Computed properties of Ge2ZrSnO6 (I4mm)

This crystal was derived from Pb2ZrTiO6 (I4mm; itself made from PbTiO3 by substitution) by replacing Ti by Sn, then replacing Pb by Ge.

How was it computed?
VASP relaxed the cell in PBEsol, with PBE PAW potentials (O, Ge_d, Zr_sv, Sn_d), a 520 eV cutoff, Gaussian smearing of 0.02 eV. That geometry also served for the hybrid HSE06@PBE (GPAW).

Computing times, on virtual CPUs of a shared server
Method | k-points | One run
PBEsol (VASP) | 6×6×6 | not given
SCAN (VASP) | 6×6×6 | not given
HSE06@PBE (GPAW) | 3×3×3 | 3.5 min on 2 CPUs
One run is the wall time to compute the 10-atom cell from scratch, at fixed geometry with those k-points, plus any analysis of its bands, orbitals and charges, which differs between methods.

A machine-learned potential finds that this structure, once disturbed, distorts and gains at least 159 meV per atom. The HSE06@PBE k-mesh misses a band edge, which was reached by a step of 0.51 eV along the PBEsol bands.

What does the calculation predict?
Method | Band gap (eV) | Formation energy (eV/atom) | Volume per atom (Å³) | Harmonic-mean electron mass (m_e)
PBEsol | 1.58 | −1.807 | 13.50 | 0.566
HSE06@PBE | 2.99 | n/a | n/a | n/a

In PBEsol the gap is indirect; the valence edge is mainly O p and Ge s; the conduction edge is mainly Ge p and O p.

What is known of its stability?
At 0 K, the machine-learned potential SevenNet-0 finds it unstable, with imaginary vibration at the zone centre (down to 261i cm⁻¹).

Where are the atoms?
The crystal is tetragonal (I4mm). Its primitive cell in JSON:
{"lattice_angstrom": [[-2.8482, 2.8482, 4.1613], [2.8482, -2.8482, 4.1613], [2.8482, 2.8482, -4.1613]], "species": ["O", "O", "O", "O", "O", "O", "Sn", "Zr", "Ge", "Ge"], "fractional": [[0.9802, 0.9802, 0.5026], [0.9802, 0.4776, 0.0], [0.5121, 0.5121, 0.0], [0.4776, 0.4776, 0.4974], [0.4776, 0.9802, 0.0], [0.0144, 0.0144, 0.0], [0.2772, 0.2772, 0.0], [0.7824, 0.7824, 0.0], [0.5943, 0.0943, 0.5], [0.0943, 0.5943, 0.5]]}